Crystal record: Au2SbF8 (C2/m)

The starting structure is a calculated one from the Alexandria database (agm006000979).

Method
rev-vdW-DF2: plane-wave DFT (Quantum ESPRESSO), gave the structure

Computing times, on virtual CPUs of a shared Intel Xeon server
Method | k-points | One run
rev-vdW-DF2 (Quantum ESPRESSO) | 7×7×5 | 5.9 min on 8 CPUs
r2SCAN+D3(BJ) (GPAW) | 7×7×5 | not given
SCAN+rVV10 (VASP) | 7×7×5 | not given
One run is the wall time to compute the 11-atom cell from scratch, at fixed geometry with those k-points, plus any analysis of its bands, orbitals and charges, which differs between methods.

The density of states is a broadened average over interpolated bands, and can be 20% or more from the value at the Fermi level itself.

Properties
Property | rev-vdW-DF2
Formation energy (eV/atom) | −1.495
Volume per atom (Å³) | 15.48
Density of states within 0.4 eV of E_F (states/eV per atom) | 0.09

It has no band gap in rev-vdW-DF2, and the states at the Fermi level are mainly Au d and F p. The hybrid HSE06+D3(BJ) in the program VASP has no result, as it failed a test of convergence.

Structure
The crystal is monoclinic, C2/m (No. 12), with a = 10.014 Å, b = 5.439 Å, c = 6.253 Å, β = 90.7°. Its sites are F 4i (0.0776, 0, 0.705), 4i (0.4010, 0, 0.335), 8j (0.1225, 0.243, 0.097); Sb 2a (0, 0, 0); Au 4i (0.2505, 0, 0.525).